Relaxed structures from a DFT study of interstitial Ta in GaN (P63mc)

They can include metastable forms and reference structures, such as a clean host or a free molecule. Learned potentials proposed many of the starting structures, and made any amorphous part.

A periodic cell (Ga36N36Ta, charge +3), relaxed in r2SCAN:
73
Lattice="9.5516 0 0 4.7758 8.2719 0 0 0 10.3689" pbc="T T T"
Ga 3.169 1.909 0.05
Ga 6.371 1.895 0.005
Ga 7.929 4.59 0.007
Ga 9.452 1.912 0.125
Ga 6.313 7.352 0.054
N 6.388 1.869 1.931
N 4.774 4.602 1.853
N 7.953 4.576 1.933
N 11.101 4.629 1.889
N 9.534 7.373 1.888
N 12.694 7.387 1.887
N 9.548 1.85 2.049
N 3.185 1.876 1.997
N 6.343 7.342 2.005
Ga 4.814 0.933 2.486
Ga 3.16 3.77 2.47
Ga 4.688 6.417 2.47
Ga 7.978 6.407 2.488
Ga 11.128 6.452 2.513
Ga 1.603 0.921 2.569
Ga 7.949 0.928 2.6
Ga 6.346 3.699 2.564
Ga 9.547 3.695 2.602
N 4.859 0.942 4.438
N 3.164 3.846 4.409
N 4.639 6.389 4.41
N 8.001 6.376 4.442
N 8.014 0.931 4.548
N 9.581 3.645 4.55
N 6.357 3.701 4.519
N 11.141 6.45 4.485
N 1.733 0.848 4.678
Ga 3.384 2.088 4.829
Ga 6.27 7.079 4.822
Ga 9.585 7.356 4.962
Ga 6.428 1.864 5.146
Ga 7.982 4.557 5.149
Ga 12.706 7.379 5.149
Ga 9.601 1.824 5.216
Ga 4.771 4.614 5.161
Ga 11.117 4.631 5.15
Ta 2.839 0.207 6.46
N 3.411 2.055 6.875
N 6.307 7.056 6.877
N 6.432 1.876 7.092
N 7.97 4.538 7.095
N 4.753 4.617 7.097
N 11.094 4.647 7.097
N 12.673 7.383 7.096
N 9.326 7.51 7.075
N 9.544 1.85 7.177
Ga 6.347 3.701 7.739
Ga 3.157 3.766 7.732
Ga 4.692 6.424 7.733
Ga 11.092 6.473 7.727
Ga 7.952 0.938 7.785
Ga 9.542 3.686 7.787
Ga 4.915 1.117 7.867
Ga 7.875 6.234 7.873
Ga 1.376 1.047 8.191
N 4.746 0.988 9.744
N 7.938 0.962 9.723
N 3.14 3.702 9.674
N 6.347 3.707 9.678
N 9.519 3.697 9.726
N 7.902 6.45 9.749
N 4.744 6.483 9.676
N 11.084 6.484 9.651
N 1.512 0.98 10.013
Ga 4.757 4.621 10.286
Ga 11.099 4.641 10.318
Ga 9.516 7.393 10.32
Ga 12.688 7.396 10.317

A periodic cell (Ga36N36Ta, charge +2, atomic moments summing to 0.7 μB), relaxed in r2SCAN:
73
Lattice="9.5516 0 0 4.7758 8.2719 0 0 0 10.3689" pbc="T T T"
Ga 3.14 1.847 0.006
Ga 6.313 1.882 0.016
Ga 9.512 1.868 0.039
Ga 7.894 4.621 0.017
Ga 6.342 7.388 0
N 11.073 4.422 1.758
Ta 11.246 6.401 1.764
N 9.467 7.388 1.826
N 12.878 7.503 1.75
N 4.734 4.612 1.947
N 6.383 7.38 1.95
N 3.162 1.813 1.954
N 6.323 1.851 1.966
N 9.514 1.863 1.982
N 7.913 4.614 1.967
Ga 3.15 3.627 2.518
Ga 4.816 6.474 2.507
Ga 1.553 0.939 2.586
Ga 4.748 0.909 2.588
Ga 7.925 0.968 2.59
Ga 6.324 3.691 2.585
Ga 9.491 3.686 2.59
Ga 7.951 6.449 2.585
Ga 12.234 5.831 3.918
N 1.541 0.948 4.531
N 4.736 0.928 4.537
N 7.909 0.969 4.55
N 6.319 3.704 4.53
N 9.492 3.707 4.55
N 3.09 3.766 4.548
N 4.642 6.466 4.54
N 7.928 6.462 4.533
Ga 3.138 1.838 5.17
Ga 6.309 1.878 5.185
Ga 9.511 1.871 5.173
Ga 4.779 4.589 5.226
Ga 7.898 4.627 5.183
Ga 6.342 7.393 5.168
N 11.16 6.429 5.342
Ga 9.489 7.388 5.252
Ga 10.97 4.444 5.483
Ga 12.774 7.6 5.493
N 3.128 1.86 7.104
N 6.309 1.873 7.125
N 9.503 1.863 7.113
N 4.724 4.619 7.14
N 7.894 4.619 7.122
N 6.315 7.383 7.101
N 9.439 7.411 7.211
N 11.074 4.524 7.364
N 12.758 7.446 7.368
Ga 11.079 6.466 7.64
Ga 1.536 0.946 7.769
Ga 4.716 0.971 7.77
Ga 7.909 1.047 7.823
Ga 3.183 3.651 7.8
Ga 6.316 3.701 7.787
Ga 9.416 3.655 7.821
Ga 4.793 6.437 7.797
Ga 7.879 6.449 7.767
N 1.541 0.949 9.727
N 4.733 0.989 9.707
N 7.913 1.03 9.73
N 3.187 3.667 9.723
N 6.321 3.703 9.732
N 9.439 3.669 9.729
N 4.789 6.433 9.72
N 7.88 6.435 9.701
N 11.088 6.475 9.766
Ga 11.086 4.507 10.13
Ga 12.793 7.455 10.113
Ga 9.413 7.432 10.218
Ga 4.745 4.612 10.365

A periodic cell (Ga36N36Ta, charge +1), relaxed in r2SCAN:
73
Lattice="9.5516 0 0 4.7758 8.2719 0 0 0 10.3689" pbc="T T T"
Ga 6.359 1.849 0.007
Ga 4.785 4.613 0.024
Ga 7.951 4.607 0.049
Ga 6.374 7.386 0.042
Ga 9.547 7.355 0.01
Ga 12.73 7.355 0.022
Ta 10.928 2.864 1.502
N 9.522 1.45 1.677
N 11.482 4.761 1.765
N 3.217 1.889 1.874
N 6.353 1.85 1.957
N 4.854 4.63 1.972
N 7.898 4.646 2.004
N 6.397 7.342 1.995
N 9.548 7.352 1.962
N 12.731 7.351 1.963
Ga 4.779 0.916 2.59
Ga 7.931 0.898 2.563
Ga 6.373 3.683 2.629
Ga 4.784 6.457 2.596
Ga 7.954 6.451 2.639
Ga 11.16 6.461 2.58
Ga 1.549 0.775 2.82
Ga 3.374 3.791 2.768
Ga 9.33 3.798 2.958
N 4.766 0.927 4.531
N 7.966 0.945 4.522
N 4.779 6.445 4.546
N 11.132 6.428 4.532
N 6.355 3.696 4.572
N 7.944 6.447 4.583
N 1.576 0.891 4.704
N 3.206 3.707 4.653
N 9.461 3.738 4.833
Ga 12.738 7.36 5.147
Ga 3.194 1.841 5.205
Ga 6.359 1.857 5.167
Ga 4.803 4.637 5.25
Ga 11.136 4.619 5.243
Ga 9.54 7.358 5.182
Ga 9.526 1.848 5.258
Ga 7.867 4.657 5.327
Ga 6.355 7.319 5.268
N 3.195 1.837 7.134
N 6.348 1.864 7.108
N 12.738 7.347 7.091
N 9.527 7.354 7.122
N 9.53 1.834 7.201
N 4.794 4.628 7.171
N 7.908 4.63 7.238
N 11.143 4.609 7.186
N 6.357 7.338 7.19
Ga 1.607 0.912 7.74
Ga 4.788 0.912 7.746
Ga 7.902 0.899 7.713
Ga 3.212 3.679 7.72
Ga 11.136 6.479 7.726
Ga 6.347 3.678 7.835
Ga 9.516 3.699 7.761
Ga 4.761 6.45 7.822
Ga 7.949 6.456 7.845
N 7.862 0.87 9.643
N 1.636 0.918 9.68
N 4.823 0.89 9.688
N 3.25 3.683 9.653
N 9.515 3.692 9.736
N 11.139 6.513 9.666
N 6.367 3.681 9.774
N 7.954 6.447 9.786
N 4.779 6.459 9.771
Ga 9.459 1.72 10.087
Ga 11.213 4.7 10.105
Ga 3.279 1.826 10.229

A periodic cell (Ga36N36Ta, atomic moments summing to 0.7 μB), relaxed in r2SCAN:
73
Lattice="9.5516 0 0 4.7758 8.2719 0 0 0 10.3689" pbc="T T T"
N 4.805 4.572 1.815
N 6.42 7.365 1.811
N 12.649 7.413 1.802
N 3.202 1.845 1.922
N 6.332 1.892 1.897
N 9.645 1.872 1.888
N 11.173 4.516 1.897
N 7.999 4.586 1.91
N 9.497 7.379 1.892
Ga 7.99 1.014 2.308
Ga 11.082 6.38 2.308
Ga 4.824 6.427 2.447
Ga 1.62 0.884 2.548
Ga 4.783 0.928 2.53
Ga 6.368 3.718 2.529
Ga 7.934 6.434 2.523
Ga 3.245 3.693 2.55
Ga 9.581 3.67 2.58
N 8.041 1.087 4.242
N 11.04 6.321 4.249
Ta 12.92 7.259 4.31
N 1.627 0.915 4.506
N 4.797 0.923 4.479
N 3.224 3.684 4.508
N 6.36 3.732 4.493
N 9.573 3.684 4.523
N 7.912 6.436 4.484
Ga 6.42 1.87 5.023
Ga 9.548 7.318 5.018
Ga 3.216 1.841 5.125
Ga 9.584 1.844 5.105
Ga 7.975 4.603 5.126
Ga 11.171 4.6 5.104
Ga 4.787 4.588 5.238
Ga 6.379 7.375 5.222
N 4.67 6.501 5.504
Ga 11.695 7.966 6.351
N 3.236 1.824 7.07
N 6.463 1.778 7.074
N 9.615 1.823 7.076
N 8.009 4.587 7.074
N 11.203 4.571 7.074
N 9.681 7.327 7.067
N 4.828 4.477 7.188
N 6.511 7.39 7.173
Ga 4.814 6.428 7.607
Ga 1.668 0.923 7.749
Ga 4.789 0.932 7.747
Ga 9.598 3.666 7.7
Ga 8.027 6.414 7.741
Ga 3.229 3.63 7.755
Ga 6.434 3.66 7.75
N 12.681 7.397 7.881
Ga 8.113 1.08 7.991
Ga 11.099 6.237 7.998
N 9.593 3.677 9.642
N 1.651 0.936 9.677
N 4.817 0.918 9.674
N 3.218 3.656 9.683
N 6.434 3.676 9.675
N 4.868 6.409 9.658
N 8.016 6.411 9.665
N 8.022 1.037 9.868
N 11.094 6.354 9.872
Ga 12.783 7.35 10.145
Ga 6.363 1.885 10.348
Ga 4.827 4.599 10.263
Ga 8.014 4.588 10.325
Ga 6.417 7.346 10.259
Ga 9.529 7.369 10.345
Ga 3.227 1.838 10.351
Ga 9.669 1.887 10.353
Ga 11.18 4.503 10.363

A periodic cell (Ga36N36Ta, charge +3), relaxed in r2SCAN:
73
Lattice="9.5516 0 0 4.7758 8.2719 0 0 0 10.3689" pbc="T T T"
Ga 3.148 1.831 0.004
Ga 6.323 1.888 0.019
Ga 9.519 1.861 0.034
Ga 7.899 4.612 0.019
Ga 6.358 7.387 0
N 11.062 4.435 1.749
Ta 11.179 6.42 1.699
N 12.838 7.503 1.751
N 4.727 4.619 1.944
N 6.387 7.381 1.948
N 3.164 1.804 1.95
N 6.323 1.858 1.966
N 9.519 1.859 1.975
N 7.914 4.616 1.967
N 9.519 7.364 1.96
Ga 3.151 3.619 2.499
Ga 4.809 6.484 2.495
Ga 1.554 0.939 2.591
Ga 4.753 0.957 2.625
Ga 7.926 0.983 2.592
Ga 6.319 3.7 2.588
Ga 9.481 3.676 2.592
Ga 7.916 6.426 2.623
Ga 12.232 5.81 3.851
N 1.536 0.953 4.531
N 7.897 0.97 4.546
N 6.311 3.711 4.53
N 9.483 3.712 4.546
N 3.075 3.793 4.528
N 4.619 6.472 4.522
N 4.725 0.945 4.559
N 7.913 6.468 4.555
Ga 3.123 1.855 5.175
Ga 6.305 1.889 5.192
Ga 9.503 1.871 5.168
Ga 4.772 4.599 5.219
Ga 7.888 4.628 5.19
Ga 6.324 7.4 5.173
N 11.139 6.441 5.255
Ga 9.47 7.402 5.263
Ga 10.955 4.465 5.471
Ga 12.755 7.59 5.472
N 3.129 1.859 7.108
N 6.308 1.877 7.129
N 9.503 1.861 7.107
N 4.725 4.62 7.133
N 7.893 4.621 7.127
N 6.318 7.382 7.106
N 9.459 7.402 7.236
N 11.078 4.537 7.36
N 12.748 7.435 7.36
Ga 11.095 6.458 7.612
Ga 1.535 0.947 7.766
Ga 4.721 0.975 7.769
Ga 7.907 1.047 7.81
Ga 3.191 3.652 7.79
Ga 6.316 3.704 7.786
Ga 9.414 3.652 7.809
Ga 4.795 6.434 7.788
Ga 7.881 6.446 7.768
N 1.549 0.945 9.725
N 4.748 0.969 9.722
N 7.917 1.036 9.72
N 3.207 3.649 9.719
N 6.329 3.702 9.73
N 9.436 3.66 9.718
N 4.811 6.427 9.716
N 7.907 6.433 9.72
N 11.148 6.434 9.903
Ga 11.093 4.43 10.125
Ga 12.855 7.484 10.121
Ga 9.427 7.427 10.197
Ga 4.757 4.607 10.364

A periodic cell (Ga36N36Ta, charge +3), relaxed in r2SCAN:
73
Lattice="9.5516 0 0 4.7758 8.2719 0 0 0 10.3689" pbc="T T T"
Ga 6.348 1.863 0.025
Ga 6.292 7.344 0.05
N 3.148 1.866 1.926
N 9.46 1.866 1.919
N 4.735 4.598 1.929
N 7.908 4.553 1.918
N 11.085 4.597 1.925
N 9.528 7.361 1.924
N 12.687 7.368 1.93
N 6.328 1.85 1.951
N 6.322 7.36 2.08
Ga 1.52 1.018 2.434
Ga 7.98 6.374 2.432
Ga 4.739 0.933 2.524
Ga 3.134 3.711 2.534
Ga 11.118 6.426 2.535
Ga 7.902 0.923 2.583
Ga 6.312 3.678 2.582
Ga 9.505 3.684 2.576
Ga 4.664 6.404 2.555
N 1.51 1.08 4.4
N 8.03 6.333 4.399
N 4.76 0.947 4.49
N 7.92 0.92 4.535
N 6.318 3.696 4.534
N 9.518 3.691 4.525
N 3.148 3.757 4.492
N 11.164 6.417 4.493
N 4.695 6.423 4.576
Ta 6.435 7.423 4.798
Ga 3.167 1.971 5.005
Ga 9.626 7.327 5.008
Ga 6.338 1.857 5.149
Ga 9.455 1.89 5.169
Ga 7.927 4.536 5.169
Ga 4.736 4.587 5.203
Ga 11.096 4.605 5.164
Ga 12.678 7.377 5.203
Ga 3.166 0.029 6.462
N 6.346 1.861 7.099
N 9.469 1.855 7.112
N 4.71 4.58 7.136
N 7.904 4.567 7.111
N 11.082 4.596 7.108
N 6.26 7.324 7.098
N 12.658 7.355 7.136
N 3.125 1.823 7.167
N 9.478 7.365 7.162
Ga 7.898 0.918 7.771
Ga 3.116 3.711 7.786
Ga 6.306 3.676 7.771
Ga 9.503 3.683 7.767
Ga 4.67 6.408 7.791
Ga 11.108 6.412 7.786
Ga 1.376 0.978 7.916
Ga 4.888 1.02 7.922
Ga 7.873 6.27 7.913
N 7.901 0.925 9.707
N 3.129 3.687 9.714
N 6.313 3.677 9.707
N 9.504 3.684 9.698
N 4.727 6.442 9.739
N 11.094 6.434 9.713
N 1.526 0.917 9.803
N 4.742 0.936 9.784
N 7.895 6.431 9.802
Ga 4.728 4.596 10.35
Ga 3.144 1.869 10.356
Ga 9.453 1.869 10.363
Ga 7.907 4.549 10.363
Ga 11.086 4.599 10.352
Ga 9.527 7.357 10.355
Ga 12.681 7.367 10.35

A periodic cell (Ga36N36Ta, charge +3, atomic moments summing to 1.6 μB), relaxed in r2SCAN:
73
Lattice="9.5516 0 0 4.7758 8.2719 0 0 0 10.3689" pbc="T T T"
Ga 6.345 1.862 0.03
Ga 9.461 1.872 0.009
Ga 7.912 4.557 0.011
Ga 6.3 7.351 0.067
N 3.156 1.866 1.931
N 9.469 1.866 1.933
N 4.737 4.588 1.904
N 7.911 4.565 1.936
N 11.09 4.598 1.916
N 9.532 7.366 1.932
N 12.681 7.375 1.903
N 6.327 1.849 1.963
N 6.318 7.359 2.109
Ga 4.738 0.931 2.543
Ga 1.531 1.024 2.48
Ga 3.138 3.711 2.524
Ga 4.647 6.393 2.505
Ga 7.988 6.383 2.486
Ga 11.123 6.429 2.523
Ga 7.909 0.924 2.583
Ga 6.316 3.682 2.583
Ga 9.507 3.687 2.582
N 1.547 1.088 4.436
N 8.052 6.369 4.444
N 4.746 0.937 4.525
N 7.929 0.927 4.537
N 6.327 3.699 4.537
N 9.519 3.695 4.529
N 3.15 3.76 4.483
N 4.591 6.36 4.513
N 11.172 6.413 4.481
Ta 6.271 7.337 4.734
Ga 3.161 1.993 5.008
Ga 9.649 7.309 5.007
Ga 6.344 1.861 5.158
Ga 9.484 1.889 5.178
Ga 4.737 4.562 5.201
Ga 7.937 4.566 5.178
Ga 11.098 4.604 5.156
Ga 12.659 7.389 5.201
Ga 7.905 8.271 6.405
N 3.128 1.794 7.147
N 6.341 1.857 7.105
N 9.475 1.858 7.122
N 4.718 4.584 7.134
N 7.908 4.57 7.121
N 11.085 4.596 7.101
N 6.31 7.353 7.101
N 9.457 7.38 7.149
N 12.668 7.36 7.134
Ga 7.901 0.929 7.774
Ga 3.117 3.707 7.773
Ga 6.317 3.672 7.775
Ga 9.504 3.683 7.772
Ga 4.686 6.416 7.782
Ga 11.107 6.413 7.774
Ga 1.383 0.979 7.925
Ga 4.87 1.009 7.911
Ga 7.876 6.272 7.928
N 7.906 0.935 9.709
N 3.131 3.681 9.698
N 6.324 3.677 9.71
N 9.504 3.686 9.705
N 4.738 6.448 9.728
N 11.089 6.44 9.699
N 1.53 0.921 9.814
N 4.744 0.937 9.781
N 7.899 6.434 9.817
Ga 4.735 4.59 10.328
Ga 11.089 4.6 10.341
Ga 12.679 7.375 10.328
Ga 3.148 1.868 10.364
Ga 9.527 7.362 10.366

A periodic cell (Ga36N36Ta, charge +1), relaxed in r2SCAN:
73
Lattice="9.5516 0 0 4.7758 8.2719 0 0 0 10.3689" pbc="T T T"
Ga 3.135 1.855 0.015
Ga 6.311 1.875 0.016
Ga 7.893 4.622 0.016
Ga 6.332 7.384 0.004
Ga 9.503 1.866 0.053
N 12.911 7.514 1.733
N 11.064 4.413 1.767
Ta 11.298 6.403 1.785
N 9.451 7.392 1.766
N 4.739 4.606 1.946
N 3.162 1.821 1.963
N 6.322 1.85 1.965
N 9.502 1.862 1.996
N 7.91 4.613 1.967
N 6.38 7.376 1.954
Ga 3.142 3.646 2.529
Ga 4.806 6.466 2.519
Ga 1.55 0.942 2.584
Ga 4.752 0.879 2.574
Ga 7.91 0.945 2.608
Ga 6.324 3.687 2.582
Ga 9.495 3.694 2.596
Ga 7.971 6.456 2.568
Ga 12.194 5.876 3.929
N 4.745 0.924 4.527
N 1.546 0.95 4.533
N 6.317 3.706 4.531
N 7.94 6.46 4.52
N 7.919 0.981 4.57
N 9.493 3.704 4.56
N 3.095 3.754 4.554
N 4.665 6.479 4.553
Ga 3.149 1.834 5.167
Ga 6.31 1.878 5.183
Ga 9.517 1.874 5.188
Ga 4.771 4.597 5.219
Ga 7.902 4.628 5.179
Ga 6.356 7.394 5.162
Ga 9.517 7.376 5.224
N 11.18 6.411 5.424
Ga 10.983 4.43 5.486
Ga 12.791 7.603 5.497
N 3.127 1.859 7.105
N 6.31 1.873 7.124
N 9.507 1.862 7.126
N 4.722 4.616 7.137
N 7.894 4.615 7.119
N 6.319 7.386 7.095
N 9.424 7.418 7.185
N 11.071 4.503 7.364
N 12.772 7.453 7.37
Ga 11.072 6.465 7.622
Ga 1.539 0.944 7.776
Ga 4.715 0.967 7.765
Ga 7.911 1.044 7.831
Ga 3.178 3.649 7.81
Ga 6.315 3.7 7.789
Ga 9.421 3.653 7.834
Ga 4.799 6.438 7.792
Ga 7.881 6.449 7.76
N 1.538 0.949 9.734
N 4.723 1.004 9.695
N 7.911 1.015 9.736
N 3.176 3.674 9.728
N 6.319 3.699 9.732
N 9.444 3.674 9.741
N 4.787 6.428 9.709
N 7.858 6.429 9.687
N 11.044 6.496 9.675
Ga 12.757 7.413 10.108
Ga 11.089 4.56 10.154
Ga 9.402 7.433 10.201
Ga 4.738 4.614 10.368

A periodic cell (Ga36N36Ta, charge +1), relaxed in r2SCAN:
73
Lattice="9.5516 0 0 4.7758 8.2719 0 0 0 10.3689" pbc="T T T"
N 4.799 4.572 1.822
N 6.415 7.371 1.82
N 3.205 1.843 1.918
N 6.321 1.905 1.901
N 9.646 1.876 1.892
N 11.171 4.514 1.898
N 7.999 4.589 1.912
N 9.482 7.386 1.896
N 12.632 7.424 1.876
Ga 7.977 1.063 2.27
Ga 11.035 6.369 2.272
Ga 4.851 6.41 2.416
Ga 1.629 0.893 2.546
Ga 4.78 0.931 2.54
Ga 3.241 3.681 2.548
Ga 6.368 3.728 2.534
Ga 7.928 6.432 2.53
Ga 9.58 3.673 2.582
Ta 12.848 7.302 4.188
N 8.056 1.047 4.256
N 11.085 6.32 4.26
N 1.629 0.898 4.504
N 4.814 0.914 4.486
N 3.237 3.685 4.504
N 6.365 3.736 4.493
N 9.579 3.679 4.525
N 7.916 6.433 4.49
Ga 6.414 1.884 5.036
Ga 9.541 7.316 5.036
Ga 3.223 1.835 5.125
Ga 9.607 1.842 5.121
Ga 7.98 4.601 5.133
Ga 11.184 4.575 5.121
Ga 4.791 4.604 5.248
Ga 6.374 7.362 5.241
N 4.625 6.529 5.434
Ga 11.739 7.946 6.345
N 3.239 1.822 7.067
N 6.472 1.768 7.065
N 9.613 1.818 7.083
N 8.012 4.583 7.076
N 11.206 4.574 7.081
N 9.686 7.32 7.065
N 4.83 4.491 7.184
N 6.498 7.379 7.175
Ga 4.802 6.432 7.596
Ga 1.67 0.919 7.75
Ga 4.794 0.926 7.738
Ga 6.436 3.663 7.748
Ga 9.599 3.664 7.702
Ga 8.022 6.408 7.743
Ga 3.234 3.63 7.755
N 12.681 7.397 7.888
Ga 8.112 1.082 8.01
Ga 11.095 6.239 8.013
N 9.594 3.678 9.643
N 1.653 0.933 9.678
N 4.82 0.918 9.668
N 3.222 3.655 9.683
N 6.435 3.676 9.673
N 4.865 6.41 9.669
N 8.015 6.413 9.667
N 8.02 1.029 9.896
N 11.1 6.361 9.896
Ga 12.787 7.346 10.142
Ga 3.229 1.836 10.343
Ga 6.354 1.889 10.344
Ga 4.828 4.598 10.258
Ga 8.016 4.588 10.325
Ga 6.416 7.346 10.257
Ga 9.522 7.375 10.341
Ga 9.678 1.89 10.351
Ga 11.184 4.496 10.357

A periodic cell (Ga36N36Ta, charge +1, atomic moments summing to 1.4 μB), relaxed in r2SCAN:
73
Lattice="9.5516 0 0 4.7758 8.2719 0 0 0 10.3689" pbc="T T T"
Ga 3.145 1.851 0.012
Ga 6.319 1.877 0.014
Ga 9.51 1.867 0.045
Ga 4.751 4.612 0
Ga 7.904 4.62 0.015
Ga 6.34 7.382 0.007
N 11.084 4.405 1.71
N 12.881 7.496 1.709
N 9.379 7.446 1.801
Ta 11.121 6.454 1.875
N 3.155 1.835 1.959
N 6.327 1.851 1.964
N 9.508 1.863 1.986
N 4.743 4.611 1.95
N 7.92 4.615 1.965
N 6.358 7.376 1.955
Ga 3.131 3.66 2.511
Ga 4.767 6.482 2.508
Ga 1.551 0.941 2.58
Ga 4.74 0.93 2.592
Ga 7.924 0.927 2.581
Ga 6.33 3.691 2.581
Ga 9.524 3.701 2.58
Ga 7.93 6.451 2.588
Ga 12.172 5.843 3.925
N 1.547 0.947 4.53
N 4.74 0.93 4.54
N 7.914 0.963 4.548
N 6.322 3.704 4.529
N 9.497 3.701 4.548
N 7.932 6.463 4.535
N 3.095 3.757 4.554
N 4.661 6.474 4.55
Ga 3.142 1.84 5.17
Ga 6.316 1.875 5.178
Ga 9.512 1.865 5.166
Ga 4.775 4.598 5.215
Ga 7.906 4.626 5.174
Ga 6.345 7.391 5.167
Ga 9.511 7.378 5.237
N 11.172 6.418 5.418
Ga 10.976 4.431 5.488
Ga 12.79 7.589 5.486
N 3.131 1.856 7.106
N 6.316 1.872 7.119
N 9.509 1.859 7.108
N 4.73 4.617 7.132
N 7.9 4.616 7.115
N 6.322 7.383 7.102
N 9.44 7.411 7.208
N 11.078 4.505 7.366
N 12.776 7.45 7.364
Ga 11.09 6.46 7.641
Ga 1.54 0.944 7.772
Ga 4.721 0.968 7.766
Ga 7.916 1.04 7.825
Ga 3.19 3.648 7.804
Ga 9.423 3.649 7.825
Ga 6.321 3.7 7.784
Ga 4.799 6.436 7.799
Ga 7.886 6.448 7.764
N 1.545 0.948 9.73
N 4.736 0.99 9.699
N 7.915 1.026 9.725
N 3.2 3.666 9.717
N 6.328 3.701 9.728
N 9.443 3.669 9.726
N 4.797 6.426 9.712
N 7.883 6.434 9.697
N 11.101 6.465 9.735
Ga 12.78 7.437 10.149
Ga 11.095 4.525 10.152
Ga 9.435 7.422 10.197

A periodic cell (Ga36N36Ta, charge -1), relaxed in r2SCAN:
73
Lattice="9.5516 0 0 4.7758 8.2719 0 0 0 10.3689" pbc="T T T"
N 4.825 4.592 1.821
N 6.455 7.378 1.789
N 12.667 7.402 1.775
N 3.208 1.862 1.923
N 6.345 1.887 1.91
N 9.653 1.874 1.888
N 11.179 4.519 1.889
N 8.007 4.588 1.907
N 9.514 7.381 1.881
Ga 8.011 0.982 2.327
Ga 11.108 6.383 2.325
Ga 4.784 0.931 2.531
Ga 6.373 3.719 2.532
Ga 7.953 6.438 2.523
Ga 4.854 6.47 2.495
Ga 1.625 0.886 2.556
Ga 3.26 3.723 2.561
Ga 9.589 3.673 2.58
N 8.043 1.076 4.233
N 10.975 6.316 4.246
Ta 12.935 7.194 4.356
N 1.633 0.945 4.509
N 4.786 0.924 4.477
N 3.205 3.674 4.517
N 6.351 3.73 4.495
N 9.562 3.682 4.521
N 7.893 6.438 4.48
Ga 6.424 1.86 5.011
Ga 9.533 7.324 5.037
Ga 3.213 1.839 5.131
Ga 9.57 1.837 5.088
Ga 7.965 4.605 5.12
Ga 11.158 4.608 5.101
Ga 6.29 7.367 5.127
Ga 4.768 4.583 5.229
N 4.595 6.47 5.6
Ga 11.749 7.999 6.337
N 3.242 1.82 7.077
N 6.471 1.77 7.091
N 9.615 1.83 7.072
N 8.006 4.582 7.07
N 11.203 4.575 7.075
N 9.65 7.324 7.076
N 6.489 7.387 7.128
N 4.834 4.45 7.194
Ga 4.816 6.416 7.622
Ga 1.666 0.912 7.724
Ga 9.599 3.67 7.696
Ga 8.003 6.419 7.713
Ga 4.796 0.923 7.75
Ga 3.229 3.626 7.757
Ga 6.439 3.645 7.755
N 12.686 7.413 7.899
Ga 8.121 1.093 8.01
Ga 11.095 6.26 7.969
N 9.596 3.676 9.641
N 8.015 6.409 9.644
N 1.655 0.937 9.66
N 4.822 0.92 9.68
N 3.22 3.66 9.685
N 6.439 3.672 9.681
N 4.875 6.405 9.657
N 11.09 6.353 9.848
N 8.03 1.042 9.882
Ga 12.785 7.347 10.143
Ga 4.835 4.601 10.276
Ga 8.017 4.591 10.323
Ga 6.424 7.348 10.253
Ga 9.53 7.364 10.338
Ga 3.229 1.84 10.354
Ga 6.371 1.884 10.367
Ga 9.679 1.886 10.358
Ga 11.181 4.511 10.357

A periodic cell (Ga36N36Ta, charge -1, atomic moments summing to 1.4 μB), relaxed in r2SCAN:
73
Lattice="9.5516 0 0 4.7758 8.2719 0 0 0 10.3689" pbc="T T T"
N 4.809 4.574 1.813
N 6.426 7.366 1.805
N 12.652 7.414 1.807
N 3.203 1.846 1.919
N 6.332 1.894 1.896
N 9.649 1.873 1.887
N 11.175 4.515 1.895
N 8.002 4.587 1.909
N 9.497 7.381 1.887
Ga 7.993 1.016 2.312
Ga 11.083 6.38 2.309
Ga 4.783 0.928 2.535
Ga 6.369 3.72 2.534
Ga 4.839 6.425 2.476
Ga 7.937 6.435 2.527
Ga 1.622 0.881 2.552
Ga 3.248 3.694 2.553
Ga 9.584 3.67 2.583
N 8.031 1.114 4.239
N 11.018 6.312 4.24
Ta 12.903 7.268 4.296
N 1.626 0.913 4.506
N 4.796 0.924 4.479
N 3.224 3.682 4.506
N 6.355 3.739 4.492
N 9.574 3.683 4.525
N 7.905 6.438 4.483
Ga 6.417 1.876 5.025
Ga 9.547 7.317 5.025
Ga 3.213 1.84 5.124
Ga 9.581 1.839 5.102
Ga 7.972 4.606 5.124
Ga 11.174 4.606 5.102
Ga 4.785 4.606 5.234
Ga 6.355 7.361 5.211
N 4.648 6.506 5.534
Ga 11.73 7.947 6.341
N 3.239 1.823 7.071
N 6.466 1.772 7.071
N 9.617 1.824 7.075
N 8.01 4.585 7.073
N 11.205 4.572 7.074
N 9.674 7.326 7.073
N 4.831 4.467 7.19
N 6.514 7.391 7.172
Ga 4.81 6.427 7.595
Ga 1.668 0.922 7.742
Ga 4.796 0.926 7.741
Ga 6.438 3.653 7.748
Ga 9.6 3.666 7.698
Ga 8.027 6.413 7.734
Ga 3.23 3.63 7.752
N 12.678 7.4 7.902
Ga 8.111 1.085 7.994
Ga 11.091 6.24 7.997
N 9.594 3.676 9.644
N 1.652 0.935 9.674
N 4.819 0.918 9.673
N 3.219 3.655 9.683
N 6.435 3.675 9.677
N 4.871 6.407 9.654
N 8.016 6.41 9.663
N 8.023 1.038 9.875
N 11.094 6.352 9.876
Ga 12.786 7.348 10.144
Ga 3.229 1.837 10.349
Ga 6.363 1.885 10.349
Ga 4.829 4.601 10.262
Ga 8.015 4.588 10.325
Ga 6.417 7.343 10.257
Ga 9.529 7.369 10.342
Ga 9.672 1.886 10.353
Ga 11.182 4.502 10.362
